Trigonal SnZrBr6 from first principles

The starting structure is a calculated one from the Alexandria database (agm003762740).

How was it computed?
Our DFT code relaxed the cell in HSE06, with our DFT code's soft PAW datasets, plane waves to 420 eV, Gaussian smearing of 0.02 eV. That geometry also served for rSCAN (GPAW). A copy was also relaxed with r2SCAN (our DFT code) and the machine-learned potential PET-OMAD-S.

Computing times, on virtual CPUs of a shared AMD EPYC server
Method | k-points | One run
HSE06 (our DFT code) | 4×4×4 | 40 s on 2 CPUs
r2SCAN (our DFT code) | 4×4×4 | 30 s on 1 CPU
rSCAN (GPAW) | 4×4×4 | not given
TASK (VASP) | 4×4×4 | not given
HSEsol (our DFT code) | 3×3×3 | 43 s on 1 CPU
PET-OMAD-S | n/a | under 1 s on 1 CPU
One run is the wall time to compute the 8-atom cell from scratch, at fixed geometry with those k-points, plus any analysis of its bands, orbitals and charges, which differs between methods. Semilocal runs correct the energies, forces and stresses of HSEsol (our DFT code) for a coarse k-mesh, and a single run's time leaves them out.

The formation energy's elemental references include the Br2 molecule.

Where are the atoms?
The crystal is trigonal, R-3 (No. 148, hexagonal axes), with a = 6.990 Å, c = 19.085 Å. Its sites are Br 18f (0.3519, 0.0303, 0.2547); Zr 3a (0, 0, 0); Sn 3b (0, 0, 1/2). Zr has 6 Br at 2.63 Å; Sn has 6 Br at 3.00 Å.

What does the calculation predict?
Property | Method and value
Band gap (eV) | HSE06 gives 2.57, r2SCAN gives 1.96, rSCAN gives 2.02
Formation energy (eV/atom) | HSE06 gives −1.308, r2SCAN gives −1.426, PET-OMAD-S gives −1.274
Volume per atom (Å³) | HSE06 gives 33.65, r2SCAN gives 32.77, PET-OMAD-S gives 31.48
Bulk modulus (GPa) | PET-OMAD-S gives 16
Harmonic-mean electron mass (m_e) | r2SCAN gives 0.568
Shear modulus (GPa) | PET-OMAD-S gives 10
Debye temperature from elasticity (K) | PET-OMAD-S gives 156
Highest TO phonon at Γ (cm⁻¹) | HSE06 gives 200, r2SCAN gives 198, PET-OMAD-S gives 195

In HSE06 the gap is indirect.

What is known of its stability?
At 0 K, HSE06 finds no imaginary vibration at the zone centre.